Relaxed structures from a DFT study of Nb on Si's site in Si (Fd-3m)

They can include metastable forms and reference structures, such as a clean host or a free molecule. Learned potentials proposed many of the starting structures, and made any amorphous part.

A periodic cell (NbSi53, charge +1), relaxed in r2SCAN:
54
Lattice="8.1665 -8.1665 0 8.1665 0 8.1665 0 -8.1665 8.1665" pbc="T T T"
Nb 8.374 -7.957 1.226
Si 7.436 -5.86 2.097
Si 4.765 -3.401 2.062
Si 2.303 -0.735 2.096
Si 8.886 -10.199 3.385
Si 6.136 -7.443 3.386
Si 3.395 -4.769 3.405
Si 7.525 -8.807 4.725
Si 4.718 -6.117 4.802
Si 10.227 -6.108 4.752
Si 2.047 -3.449 4.805
Si 7.471 -3.385 4.766
Si 4.779 -0.694 4.766
Si 6.15 -10.181 6.07
Si 11.568 -10.205 6.121
Si 8.871 -7.461 6.113
Si 6.127 -4.765 6.121
Si 8.825 -13.005 6.194
Si 3.326 -7.504 6.193
Si 7.49 -0.678 7.278
Si 7.501 -11.53 7.451
Si 4.8 -8.83 7.45
Si 10.216 -8.834 7.468
Si 7.498 -6.116 7.468
Si 12.93 -6.115 7.459
Si 4.725 -3.44 7.464
Si 10.221 -3.406 7.459
Si 1.781 -6.379 7.697
Si 11.494 -13.003 8.839
Si 6.079 -12.854 8.782
Si 3.478 -10.254 8.782
Si 8.856 -10.19 8.835
Si 14.308 -10.193 8.788
Si 6.142 -7.477 8.835
Si 11.578 -7.466 8.825
Si 8.867 -4.756 8.825
Si 10.235 -11.537 10.18
Si 7.5 -8.832 10.189
Si 12.963 -8.816 10.162
Si 4.793 -6.098 10.179
Si 10.215 -6.118 10.189
Si 7.516 -3.373 10.161
Si 14.313 -12.89 11.535
Si 11.611 -10.184 11.536
Si 11.657 -15.6 11.612
Si 8.904 -12.841 11.616
Si 6.142 -10.189 11.554
Si 8.856 -7.476 11.554
Si 12.951 -11.549 12.896
Si 10.235 -8.838 12.888
Si 7.494 -6.099 12.887
Si 14.267 -15.608 14.225
Si 8.895 -10.235 14.226
Si 11.593 -12.91 14.266

A periodic cell (NbSi53, charge -1, atomic moments summing to 1.2 μB), relaxed in r2SCAN:
54
Lattice="8.1665 -8.1665 0 8.1665 0 8.1665 0 -8.1665 8.1665" pbc="T T T"
Si 4.765 -3.402 2.024
Si 7.387 -6.017 2.145
Si 2.148 -0.785 2.147
Si 8.845 -10.235 3.425
Si 6.099 -7.484 3.424
Si 3.401 -4.764 3.4
Si 10.209 -6.124 4.75
Si 7.488 -8.844 4.75
Si 4.749 -6.135 4.767
Si 2.03 -3.418 4.769
Si 7.5 -3.387 4.766
Si 4.778 -0.667 4.765
Si 8.854 -12.93 6.12
Si 6.127 -10.204 6.12
Si 11.57 -10.207 6.116
Si 3.403 -7.474 6.119
Si 8.848 -7.484 6.118
Si 6.125 -4.762 6.115
Si 2.071 -6.094 7.429
Si 7.45 -0.719 7.416
Si 7.489 -11.572 7.472
Si 4.759 -8.842 7.471
Si 10.21 -8.845 7.476
Si 7.486 -6.122 7.477
Si 12.938 -6.126 7.472
Si 4.762 -3.404 7.471
Si 10.208 -3.397 7.472
Si 6.113 -12.916 8.838
Si 11.574 -12.924 8.808
Si 3.418 -10.221 8.838
Si 8.848 -10.211 8.843
Si 14.282 -10.216 8.807
Si 6.12 -7.485 8.842
Si 11.577 -7.484 8.842
Si 8.848 -4.756 8.843
Nb 8.837 -15.666 8.97
Si 10.216 -11.577 10.189
Si 7.489 -8.843 10.198
Si 12.944 -8.849 10.189
Si 4.754 -6.117 10.189
Si 10.208 -6.125 10.197
Si 7.481 -3.39 10.189
Si 11.596 -15.649 11.589
Si 8.853 -12.903 11.59
Si 14.294 -12.93 11.554
Si 6.128 -10.204 11.566
Si 11.571 -10.204 11.554
Si 8.848 -7.484 11.572
Si 12.932 -11.567 12.914
Si 10.216 -8.848 12.923
Si 7.482 -6.118 12.923
Si 14.29 -15.658 14.282
Si 11.569 -12.931 14.287
Si 8.846 -10.209 14.282

A periodic cell (NbSi53, atomic moments summing to 0.7 μB), relaxed in r2SCAN:
54
Lattice="8.1665 -8.1665 0 8.1665 0 8.1665 0 -8.1665 8.1665" pbc="T T T"
Nb 8.503 -7.818 1.173
Si 4.77 -3.394 2.042
Si 7.416 -5.825 2.142
Si 2.318 -0.761 2.144
Si 8.873 -10.206 3.372
Si 6.139 -7.464 3.363
Si 3.402 -4.767 3.402
Si 7.526 -8.812 4.717
Si 4.739 -6.145 4.768
Si 10.224 -6.111 4.767
Si 2.022 -3.438 4.775
Si 7.489 -3.374 4.792
Si 4.788 -0.676 4.791
Si 6.154 -10.178 6.076
Si 11.559 -10.226 6.115
Si 8.861 -7.472 6.119
Si 6.109 -4.773 6.114
Si 8.87 -12.997 6.179
Si 3.338 -7.462 6.177
Si 7.512 -11.541 7.434
Si 4.791 -8.82 7.435
Si 7.424 -0.745 7.366
Si 10.219 -8.843 7.465
Si 7.492 -6.113 7.466
Si 12.937 -6.121 7.462
Si 4.684 -3.484 7.473
Si 10.214 -3.395 7.462
Si 1.833 -6.326 7.653
Si 14.253 -10.251 8.742
Si 11.472 -13.025 8.802
Si 6.093 -12.855 8.784
Si 3.474 -10.234 8.786
Si 8.854 -10.194 8.834
Si 6.137 -7.476 8.834
Si 11.575 -7.474 8.827
Si 8.859 -4.756 8.828
Si 12.964 -8.844 10.138
Si 7.49 -3.373 10.145
Si 10.239 -11.554 10.169
Si 7.496 -8.835 10.195
Si 4.772 -6.097 10.171
Si 10.215 -6.117 10.189
Si 14.314 -12.906 11.531
Si 11.597 -10.18 11.529
Si 11.659 -15.603 11.626
Si 8.907 -12.83 11.634
Si 6.139 -10.192 11.572
Si 8.857 -7.475 11.561
Si 12.953 -11.545 12.888
Si 10.236 -8.832 12.905
Si 7.498 -6.099 12.907
Si 14.305 -15.63 14.266
Si 11.596 -12.904 14.273
Si 8.874 -10.194 14.264

A periodic cell (NbSi53, atomic moments summing to 0.5 μB), relaxed in r2SCAN:
54
Lattice="8.1665 -8.1665 0 8.1665 0 8.1665 0 -8.1665 8.1665" pbc="T T T"
Si 7.483 -6.158 1.983
Si 4.699 -3.446 2.016
Si 1.993 -0.655 1.995
Si 8.87 -10.216 3.424
Si 6.088 -7.438 3.419
Si 3.344 -4.796 3.403
Si 7.462 -8.842 4.723
Si 10.206 -6.107 4.732
Si 4.635 -6.163 4.814
Si 1.979 -3.506 4.816
Si 7.385 -3.385 4.788
Si 4.765 -0.768 4.789
Si 11.516 -10.258 6.124
Si 6.103 -10.2 6.094
Si 8.826 -7.481 6.08
Si 6.052 -4.792 6.122
Si 8.759 -13.097 6.171
Si 3.209 -7.545 6.168
Si 7.716 -0.421 7.343
Si 7.44 -11.606 7.432
Si 4.697 -8.862 7.435
Si 12.919 -6.121 7.412
Si 10.184 -3.383 7.419
Si 10.183 -8.842 7.452
Si 7.465 -6.124 7.454
Si 4.828 -3.317 7.492
Si 1.396 -6.742 7.558
Si 11.533 -12.928 8.691
Si 14.458 -10.014 8.739
Si 6.099 -12.951 8.828
Si 3.36 -10.208 8.834
Si 8.799 -10.223 8.782
Si 6.079 -7.503 8.787
Si 11.563 -7.472 8.794
Si 8.833 -4.743 8.797
Nb 10.075 -14.409 10.041
Si 7.445 -8.859 10.142
Si 12.981 -8.799 10.132
Si 10.176 -6.13 10.149
Si 7.511 -3.32 10.133
Si 10.19 -11.517 10.151
Si 4.784 -6.114 10.163
Si 14.285 -12.864 11.464
Si 6.083 -10.234 11.498
Si 11.604 -10.19 11.464
Si 8.808 -7.497 11.503
Si 11.671 -15.692 11.589
Si 8.779 -12.811 11.571
Si 10.202 -8.882 12.807
Si 7.424 -6.101 12.806
Si 12.929 -11.541 12.853
Si 14.28 -15.634 14.201
Si 11.569 -12.897 14.231
Si 8.839 -10.191 14.205

A periodic cell (NbSi127, atomic moments summing to 0.7 μB), relaxed in r2SCAN:
128
Lattice="10.8887 -10.8887 0 10.8887 0 10.8887 0 -10.8887 10.8887" pbc="T T T"
Nb 11.277 -10.486 1.088
Si 10.136 -8.566 2.138
Si 7.455 -6.101 2.053
Si 4.782 -3.432 2.055
Si 2.292 -0.761 2.146
Si 11.587 -12.934 3.373
Si 8.868 -10.198 3.357
Si 6.113 -7.493 3.406
Si 3.399 -4.783 3.409
Si 10.232 -11.555 4.729
Si 7.482 -8.857 4.754
Si 12.933 -8.846 4.789
Si 4.748 -6.147 4.781
Si 10.199 -6.09 4.815
Si 2.034 -3.425 4.767
Si 7.478 -3.41 4.778
Si 4.793 -0.691 4.813
Si 11.563 -15.678 6.143
Si 8.86 -12.918 6.097
Si 14.279 -12.945 6.131
Si 6.109 -10.214 6.136
Si 11.568 -10.212 6.13
Si 3.385 -7.506 6.147
Si 8.837 -7.499 6.129
Si 6.111 -4.78 6.132
Si 10.207 -14.284 7.468
Si 7.495 -11.571 7.468
Si 12.926 -11.576 7.488
Si 4.722 -8.875 7.519
Si 10.204 -8.853 7.488
Si 15.651 -8.849 7.495
Si 2.016 -6.17 7.521
Si 7.46 -6.153 7.49
Si 12.929 -6.126 7.495
Si 4.739 -3.431 7.492
Si 10.193 -3.421 7.496
Si 7.466 -0.696 7.494
Si 8.847 -15.641 8.833
Si 16.988 -12.954 8.849
Si 6.134 -12.928 8.834
Si 11.563 -12.936 8.848
Si 8.841 -10.214 8.848
Si 8.826 -4.793 8.847
Si 11.561 -18.44 8.91
Si 14.27 -15.684 8.861
Si 3.335 -10.216 8.913
Si 14.287 -10.214 8.851
Si 6.094 -7.508 8.861
Si 11.565 -7.492 8.851
Si 10.124 -0.762 10.103
Si 10.208 -16.999 10.189
Si 7.488 -14.287 10.202
Si 12.921 -14.3 10.209
Si 4.774 -11.569 10.193
Si 10.205 -11.572 10.207
Si 15.642 -11.58 10.209
Si 7.476 -8.858 10.209
Si 12.926 -8.854 10.208
Si 18.362 -8.856 10.207
Si 4.707 -6.182 10.228
Si 10.198 -6.138 10.209
Si 15.65 -6.127 10.211
Si 7.424 -3.469 10.199
Si 12.921 -3.414 10.208
Si 1.876 -9.004 10.373
Si 8.785 -18.303 11.533
Si 3.465 -12.987 11.54
Si 19.688 -12.987 11.511
Si 14.222 -18.443 11.573
Si 11.56 -15.654 11.578
Si 16.965 -15.703 11.573
Si 6.125 -15.648 11.563
Si 8.845 -12.931 11.574
Si 14.282 -12.94 11.574
Si 6.121 -10.218 11.579
Si 11.565 -10.214 11.574
Si 17.004 -10.215 11.567
Si 8.838 -7.497 11.574
Si 14.287 -7.492 11.57
Si 11.565 -4.777 11.568
Si 12.943 -17.001 12.93
Si 10.203 -14.291 12.937
Si 15.654 -14.293 12.93
Si 7.484 -11.575 12.938
Si 12.925 -11.575 12.933
Si 18.387 -11.581 12.894
Si 10.203 -8.854 12.933
Si 15.644 -8.855 12.93
Si 4.77 -8.839 12.931
Si 7.483 -6.128 12.931
Si 12.924 -6.136 12.931
Si 10.199 -3.399 12.9
Si 17.018 -18.375 14.3
Si 8.842 -15.649 14.304
Si 14.296 -15.644 14.3
Si 19.74 -15.647 14.284
Si 6.125 -12.935 14.305
Si 11.565 -12.933 14.301
Si 17.024 -12.925 14.282
Si 8.844 -10.214 14.301
Si 14.284 -10.214 14.297
Si 11.565 -7.496 14.298
Si 14.368 -21.067 14.372
Si 11.609 -18.287 14.379
Si 18.379 -14.289 15.642
Si 15.655 -11.574 15.646
Si 10.203 -6.128 15.648
Si 15.655 -17.012 15.655
Si 12.929 -14.29 15.66
Si 10.2 -11.577 15.661
Si 7.485 -8.851 15.66
Si 12.919 -8.86 15.661
Si 17.023 -21.099 17.038
Si 14.297 -18.369 17.027
Si 19.736 -18.376 17.017
Si 11.57 -15.639 17.04
Si 17.017 -15.649 17.012
Si 8.839 -12.938 17.028
Si 14.293 -12.928 17.017
Si 11.558 -10.22 17.027
Si 18.374 -17.013 18.372
Si 15.653 -14.292 18.372
Si 12.928 -11.578 18.381
Si 10.199 -8.851 18.381
Si 19.703 -21.1 19.715
Si 17.012 -18.372 19.74
Si 14.293 -15.653 19.74
Si 11.568 -12.961 19.716

A periodic cell (NbSi127, charge +1), relaxed in r2SCAN:
128
Lattice="10.8887 -10.8887 0 10.8887 0 10.8887 0 -10.8887 10.8887" pbc="T T T"
Nb 11.061 -10.719 1.19
Si 10.167 -8.608 2.084
Si 7.454 -6.1 2.057
Si 4.789 -3.436 2.058
Si 2.282 -0.722 2.084
Si 11.587 -12.909 3.382
Si 8.869 -10.191 3.381
Si 6.109 -7.484 3.407
Si 3.405 -4.78 3.408
Si 10.225 -11.554 4.757
Si 7.479 -8.832 4.772
Si 12.933 -8.844 4.784
Si 4.748 -6.142 4.792
Si 10.192 -6.1 4.798
Si 2.058 -3.411 4.772
Si 7.477 -3.412 4.773
Si 4.789 -0.697 4.798
Si 11.569 -15.672 6.144
Si 8.853 -12.925 6.113
Si 14.294 -12.936 6.142
Si 6.105 -10.208 6.145
Si 11.574 -10.203 6.136
Si 8.842 -7.484 6.142
Si 6.115 -4.774 6.135
Si 3.384 -7.505 6.154
Si 10.213 -14.284 7.479
Si 7.493 -11.565 7.479
Si 12.93 -11.573 7.495
Si 4.707 -8.874 7.541
Si 10.205 -8.848 7.495
Si 15.65 -8.847 7.489
Si 2.015 -6.182 7.541
Si 7.457 -6.142 7.503
Si 12.93 -6.127 7.489
Si 4.747 -3.432 7.504
Si 10.192 -3.436 7.461
Si 7.453 -0.697 7.461
Si 8.847 -15.643 8.835
Si 6.134 -12.931 8.835
Si 16.998 -12.936 8.845
Si 14.29 -10.206 8.849
Si 11.571 -7.488 8.849
Si 8.841 -4.78 8.844
Si 11.556 -18.47 8.942
Si 14.272 -15.684 8.865
Si 11.568 -12.932 8.853
Si 3.307 -10.222 8.942
Si 8.845 -10.21 8.852
Si 6.093 -7.506 8.865
Si 10.166 -0.722 9.966
Si 10.207 -17.003 10.198
Si 7.489 -14.289 10.206
Si 12.925 -14.298 10.213
Si 4.775 -11.571 10.198
Si 10.207 -11.571 10.212
Si 15.644 -11.574 10.209
Si 7.479 -8.852 10.213
Si 12.928 -8.849 10.211
Si 18.355 -8.844 10.206
Si 4.708 -6.181 10.235
Si 10.204 -6.134 10.209
Si 15.651 -6.127 10.21
Si 7.479 -3.411 10.193
Si 12.933 -3.422 10.206
Si 1.793 -9.096 10.458
Si 8.78 -18.303 11.535
Si 3.475 -12.998 11.535
Si 14.196 -18.469 11.583
Si 6.126 -15.652 11.559
Si 11.562 -15.653 11.575
Si 16.994 -15.672 11.569
Si 8.846 -12.931 11.571
Si 14.286 -12.933 11.571
Si 19.758 -12.908 11.551
Si 6.124 -10.215 11.576
Si 11.568 -10.21 11.571
Si 17.002 -10.204 11.564
Si 8.845 -7.492 11.571
Si 14.29 -7.488 11.568
Si 11.573 -4.776 11.564
Si 12.941 -17.002 12.932
Si 10.205 -14.291 12.934
Si 15.66 -14.284 12.926
Si 7.486 -11.573 12.934
Si 12.927 -11.571 12.932
Si 18.382 -11.553 12.914
Si 10.206 -8.851 12.931
Si 4.775 -8.837 12.932
Si 15.645 -8.849 12.934
Si 7.493 -6.118 12.926
Si 12.929 -6.133 12.934
Si 10.225 -3.395 12.914
Si 17.023 -18.363 14.292
Si 8.843 -15.648 14.296
Si 14.303 -15.643 14.292
Si 19.743 -15.639 14.284
Si 6.13 -12.935 14.296
Si 11.567 -12.932 14.292
Si 17.027 -12.924 14.284
Si 8.846 -10.211 14.291
Si 14.286 -10.211 14.293
Si 11.567 -7.492 14.293
Si 14.364 -21.062 14.36
Si 11.604 -18.302 14.359
Si 12.933 -14.288 15.649
Si 18.38 -14.286 15.647
Si 15.66 -11.565 15.645
Si 7.49 -8.845 15.649
Si 10.213 -6.118 15.645
Si 15.657 -17.009 15.651
Si 10.204 -11.574 15.651
Si 12.925 -8.853 15.658
Si 17.015 -21.085 17.013
Si 14.299 -18.367 17.019
Si 19.736 -18.362 17.003
Si 11.581 -15.652 17.013
Si 17.018 -15.648 17.008
Si 8.843 -12.935 17.008
Si 14.303 -12.931 17.003
Si 11.562 -10.216 17.012
Si 18.376 -17.009 18.37
Si 15.657 -14.29 18.37
Si 12.941 -11.57 18.362
Si 10.207 -8.837 18.362
Si 19.667 -21.061 19.662
Si 17.008 -18.366 19.728
Si 14.3 -15.658 19.728
Si 11.604 -12.999 19.662

A periodic cell (NbSi127, charge -1, atomic moments summing to 1.2 μB), relaxed in r2SCAN:
128
Lattice="10.8887 -10.8887 0 10.8887 0 10.8887 0 -10.8887 10.8887" pbc="T T T"
Si 7.475 -6.113 2.038
Si 4.776 -3.415 2.038
Si 10.13 -8.769 2.123
Si 2.122 -0.761 2.124
Si 11.575 -12.95 3.424
Si 8.827 -10.202 3.424
Si 6.127 -7.485 3.405
Si 3.403 -4.762 3.405
Si 10.209 -11.568 4.761
Si 7.474 -8.853 4.778
Si 12.93 -8.848 4.761
Si 4.763 -6.126 4.766
Si 10.214 -6.114 4.778
Si 2.035 -3.415 4.778
Si 7.487 -3.402 4.765
Si 4.776 -0.675 4.778
Si 11.57 -15.653 6.127
Si 8.85 -12.927 6.124
Si 14.292 -12.931 6.125
Si 6.124 -10.208 6.127
Si 11.569 -10.208 6.123
Si 3.402 -7.486 6.128
Si 8.846 -7.485 6.125
Si 6.124 -4.764 6.127
Si 10.206 -14.293 7.487
Si 7.485 -11.572 7.487
Si 12.93 -11.569 7.486
Si 4.775 -8.853 7.477
Si 10.209 -8.847 7.486
Si 15.654 -8.845 7.487
Si 2.035 -6.114 7.477
Si 7.486 -6.126 7.489
Si 12.933 -6.124 7.487
Si 4.763 -3.402 7.489
Si 10.214 -3.414 7.476
Si 7.475 -0.675 7.476
Si 11.575 -18.356 8.83
Si 14.291 -15.655 8.848
Si 11.569 -12.931 8.847
Si 17.016 -12.93 8.848
Si 3.422 -10.203 8.829
Si 8.846 -10.208 8.847
Si 14.293 -10.208 8.847
Si 6.123 -7.486 8.848
Si 11.57 -7.485 8.847
Si 8.847 -4.762 8.848
Si 8.85 -15.655 8.852
Si 6.123 -12.927 8.852
Si 2.119 -8.77 10.133
Si 10.131 -0.758 10.133
Si 10.209 -17.019 10.212
Si 7.485 -14.293 10.208
Si 12.93 -14.293 10.21
Si 4.759 -11.569 10.212
Si 10.207 -11.57 10.21
Si 15.654 -11.569 10.21
Si 7.485 -8.848 10.21
Si 12.931 -8.846 10.21
Si 18.38 -8.848 10.212
Si 4.775 -6.114 10.216
Si 10.209 -6.124 10.21
Si 15.654 -6.124 10.208
Si 7.474 -3.415 10.216
Si 12.93 -3.397 10.211
Nb 11.572 -21.099 11.572
Si 8.828 -18.355 11.578
Si 14.31 -18.355 11.566
Si 6.125 -15.653 11.572
Si 11.569 -15.657 11.57
Si 17.013 -15.653 11.57
Si 3.423 -12.95 11.578
Si 8.846 -12.932 11.571
Si 14.293 -12.931 11.571
Si 19.716 -12.949 11.566
Si 6.121 -10.208 11.57
Si 11.569 -10.208 11.571
Si 17.017 -10.209 11.57
Si 8.846 -7.485 11.57
Si 14.293 -7.485 11.571
Si 11.569 -4.76 11.57
Si 12.929 -17.018 12.932
Si 10.209 -14.294 12.932
Si 15.653 -14.293 12.934
Si 7.484 -11.569 12.931
Si 12.931 -11.57 12.933
Si 18.379 -11.568 12.932
Si 4.759 -8.848 12.932
Si 10.207 -8.847 12.933
Si 15.655 -8.848 12.932
Si 7.485 -6.124 12.934
Si 12.93 -6.123 12.931
Si 10.209 -3.398 12.932
Si 14.312 -21.103 14.313
Si 11.563 -18.355 14.313
Si 17.011 -18.378 14.29
Si 8.847 -15.655 14.293
Si 14.288 -15.655 14.29
Si 19.739 -15.65 14.29
Si 6.123 -12.93 14.293
Si 11.569 -12.932 14.294
Si 17.016 -12.927 14.29
Si 8.846 -10.208 14.294
Si 14.293 -10.208 14.294
Si 11.569 -7.484 14.294
Si 15.652 -17.015 15.653
Si 12.933 -14.293 15.656
Si 18.376 -14.29 15.653
Si 10.209 -11.569 15.656
Si 15.653 -11.572 15.656
Si 7.485 -8.845 15.656
Si 12.93 -8.848 15.655
Si 10.206 -6.124 15.656
Si 17.014 -21.098 17.015
Si 14.288 -18.378 17.013
Si 19.739 -18.378 17.018
Si 11.568 -15.652 17.015
Si 17.014 -15.653 17.015
Si 8.847 -12.93 17.017
Si 14.288 -12.927 17.018
Si 11.569 -10.208 17.019
Si 18.375 -17.014 18.378
Si 15.652 -14.291 18.378
Si 12.929 -11.569 18.381
Si 10.209 -8.849 18.381
Si 19.717 -21.103 19.718
Si 17.017 -18.378 19.741
Si 14.288 -15.65 19.741
Si 11.563 -12.95 19.718

A periodic cell (NbSi53, atomic moments summing to 0.6 μB), relaxed in r2SCAN:
54
Lattice="8.1665 -8.1665 0 8.1665 0 8.1665 0 -8.1665 8.1665" pbc="T T T"
Si 4.762 -3.403 2.036
Si 7.356 -5.96 2.166
Si 2.196 -0.818 2.169
Si 6.097 -7.474 3.448
Si 3.399 -4.769 3.403
Si 8.856 -10.244 3.452
Si 7.497 -8.837 4.761
Si 4.738 -6.122 4.791
Si 10.207 -6.125 4.76
Si 2.044 -3.435 4.793
Si 7.485 -3.385 4.769
Si 4.777 -0.682 4.767
Si 8.834 -12.945 6.121
Si 6.127 -10.204 6.11
Si 11.571 -10.206 6.127
Si 3.389 -7.495 6.12
Si 8.852 -7.481 6.13
Si 6.129 -4.76 6.127
Si 7.488 -0.678 7.327
Si 1.983 -6.182 7.443
Si 7.49 -11.563 7.465
Si 4.768 -8.841 7.465
Si 10.213 -8.844 7.483
Si 7.489 -6.12 7.482
Si 12.93 -6.126 7.464
Si 4.765 -3.401 7.476
Si 10.208 -3.403 7.464
Si 11.544 -12.954 8.822
Si 6.1 -12.903 8.813
Si 3.428 -10.231 8.814
Si 8.847 -10.21 8.839
Si 14.322 -10.181 8.821
Si 6.122 -7.486 8.839
Si 11.578 -7.479 8.841
Si 8.854 -4.755 8.839
Nb 8.756 -15.743 9.08
Si 10.213 -11.57 10.188
Si 7.489 -8.844 10.19
Si 12.956 -8.827 10.189
Si 4.758 -6.124 10.188
Si 10.211 -6.121 10.192
Si 7.504 -3.382 10.192
Si 14.291 -12.915 11.536
Si 11.588 -10.204 11.535
Si 11.608 -15.638 11.604
Si 8.865 -12.885 11.606
Si 6.13 -10.201 11.56
Si 8.849 -7.484 11.553
Si 12.935 -11.564 12.904
Si 10.227 -8.849 12.889
Si 7.482 -6.107 12.889
Si 14.278 -15.627 14.245
Si 8.875 -10.219 14.246
Si 11.575 -12.925 14.278

A periodic cell (NbSi127, atomic moments summing to 0.6 μB), relaxed in r2SCAN:
128
Lattice="10.8887 -10.8887 0 10.8887 0 10.8887 0 -10.8887 10.8887" pbc="T T T"
Si 7.475 -6.116 2.048
Si 4.771 -3.414 2.048
Si 10.094 -8.714 2.154
Si 2.168 -0.798 2.156
Si 6.123 -7.488 3.412
Si 3.402 -4.769 3.413
Si 11.579 -12.962 3.456
Si 8.822 -10.2 3.452
Si 10.216 -11.564 4.779
Si 12.927 -8.85 4.778
Si 7.466 -8.844 4.8
Si 4.763 -6.128 4.775
Si 10.206 -6.107 4.791
Si 2.046 -3.428 4.803
Si 7.485 -3.403 4.767
Si 4.779 -0.684 4.79
Si 11.565 -15.661 6.141
Si 8.85 -12.928 6.128
Si 14.296 -12.934 6.144
Si 6.119 -10.212 6.14
Si 11.571 -10.207 6.144
Si 3.398 -7.491 6.132
Si 8.845 -7.481 6.144
Si 6.125 -4.764 6.134
Si 10.206 -14.292 7.491
Si 7.486 -11.572 7.491
Si 12.935 -11.569 7.499
Si 4.762 -8.854 7.484
Si 10.209 -8.843 7.498
Si 15.655 -8.843 7.487
Si 2.035 -6.127 7.484
Si 7.479 -6.122 7.502
Si 12.934 -6.123 7.487
Si 4.768 -3.41 7.503
Si 10.211 -3.418 7.465
Si 7.471 -0.678 7.465
Si 11.562 -18.367 8.832
Si 3.41 -10.216 8.832
Si 8.844 -15.65 8.851
Si 14.285 -15.663 8.855
Si 6.126 -12.934 8.851
Si 11.568 -12.932 8.853
Si 17.021 -12.925 8.852
Si 8.846 -10.21 8.853
Si 14.297 -10.203 8.854
Si 6.114 -7.492 8.855
Si 11.575 -7.481 8.853
Si 8.853 -4.758 8.852
Si 10.161 -0.728 10.062
Si 10.211 -17.008 10.204
Si 7.481 -14.296 10.214
Si 12.931 -14.293 10.211
Si 4.767 -11.566 10.205
Si 10.207 -11.57 10.213
Si 15.656 -11.568 10.211
Si 18.369 -8.853 10.204
Si 2.041 -8.847 10.155
Si 7.484 -8.847 10.211
Si 12.935 -8.843 10.213
Si 4.755 -6.133 10.219
Si 10.21 -6.123 10.211
Si 15.658 -6.12 10.209
Si 7.492 -3.399 10.213
Si 12.925 -3.41 10.203
Si 8.817 -18.346 11.55
Si 14.274 -18.392 11.576
Si 6.123 -15.654 11.582
Si 11.57 -15.655 11.573
Si 17.013 -15.654 11.578
Si 3.429 -12.96 11.551
Si 8.844 -12.934 11.572
Si 14.294 -12.931 11.571
Si 19.753 -12.916 11.571
Si 6.122 -10.208 11.572
Si 11.571 -10.207 11.571
Si 17.016 -10.208 11.573
Si 8.846 -7.484 11.571
Si 14.298 -7.48 11.572
Si 11.57 -4.763 11.574
Nb 11.508 -21.157 11.695
Si 12.928 -17.015 12.934
Si 10.209 -14.293 12.929
Si 15.657 -14.287 12.934
Si 7.484 -11.569 12.929
Si 12.932 -11.57 12.929
Si 18.388 -11.555 12.932
Si 4.761 -8.851 12.934
Si 10.208 -8.846 12.929
Si 15.655 -8.845 12.931
Si 7.49 -6.122 12.934
Si 12.933 -6.123 12.931
Si 10.223 -3.393 12.934
Si 14.323 -21.093 14.336
Si 17.013 -18.374 14.29
Si 11.574 -18.339 14.338
Si 8.849 -15.65 14.297
Si 14.294 -15.653 14.29
Si 19.742 -15.643 14.289
Si 6.126 -12.929 14.296
Si 11.569 -12.932 14.29
Si 17.024 -12.923 14.289
Si 8.846 -10.209 14.29
Si 14.293 -10.207 14.29
Si 11.571 -7.485 14.29
Si 12.93 -14.294 15.648
Si 18.38 -14.287 15.65
Si 10.21 -11.568 15.648
Si 15.66 -11.565 15.648
Si 7.482 -8.849 15.649
Si 10.212 -6.119 15.648
Si 15.654 -17.012 15.651
Si 12.93 -8.848 15.65
Si 17.011 -21.095 17.016
Si 14.293 -18.373 17.015
Si 19.733 -18.369 17
Si 11.573 -15.653 17.016
Si 17.017 -15.65 17.011
Si 8.849 -12.929 17.012
Si 14.299 -12.933 17
Si 11.569 -10.209 17.011
Si 18.376 -17.012 18.371
Si 15.654 -14.29 18.371
Si 12.941 -11.574 18.356
Si 10.204 -8.837 18.356
Si 19.703 -21.082 19.688
Si 17.015 -18.372 19.737
Si 14.295 -15.652 19.737
Si 11.585 -12.964 19.688
